Relaxed structures: WMoS4

A uniaxial stress strained WMoS4 along [11-20]. Positive strain is tensile. The atoms and the rest of the lattice relaxed, so that the only stress is the imposed one.

WMoS4 (P-6m2), -2.4% uniaxial strain along [11-20], relaxed in PBE+D3(BJ) (VASP):
{"group": "Amm2", "cell": {"a": 12.137, "b": 3.075, "c": 5.485}, "sites": [["Mo", "2b", 0.5, 0, 0.6673], ["S", "4c", 0.1307, 0, 0.6643], ["S", "4c", 0.3703, 0, 0.3356], ["W", "2a", 0, 0, 0.3328]]}

WMoS4 (P-6m2), -1.2% uniaxial strain along [11-20], relaxed in PBE+D3(BJ) (VASP):
{"group": "Amm2", "cell": {"a": 12.12, "b": 3.113, "c": 5.472}, "sites": [["Mo", "2b", 0.5, 0, 0.6669], ["S", "4c", 0.1305, 0, 0.6655], ["S", "4c", 0.3705, 0, 0.3345], ["W", "2a", 0, 0, 0.3331]]}

WMoS4 (P-6m2), +1.2% uniaxial strain along [11-20], relaxed in PBE+D3(BJ) (VASP):
{"group": "Amm2", "cell": {"a": 12.082, "b": 3.189, "c": 5.443}, "sites": [["Mo", "2b", 0.5, 0, 0.3337], ["S", "4c", 0.13, 0, 0.3321], ["S", "4c", 0.3709, 0, 0.6679], ["W", "2a", 0, 0, 0.6663]]}

WMoS4 (P-6m2), +2.4% uniaxial strain along [11-20], relaxed in PBE+D3(BJ) (VASP):
{"group": "Amm2", "cell": {"a": 12.063, "b": 3.227, "c": 5.428}, "sites": [["Mo", "2b", 0.5, 0, 0.3346], ["S", "4c", 0.1298, 0, 0.3303], ["S", "4c", 0.3712, 0, 0.6697], ["W", "2a", 0, 0, 0.6655]]}

WMoS4 (P-6m2), +2.4% uniaxial strain along [11-20], other dimensions held, relaxed in PBE+D3(BJ) (VASP):
{"group": "Amm2", "cell": {"a": 12.101, "b": 3.227, "c": 5.458}, "sites": [["Mo", "2b", 0.5, 0, 0.3345], ["S", "4c", 0.1292, 0, 0.3308], ["S", "4c", 0.3717, 0, 0.6692], ["W", "2a", 0, 0, 0.6656]]}
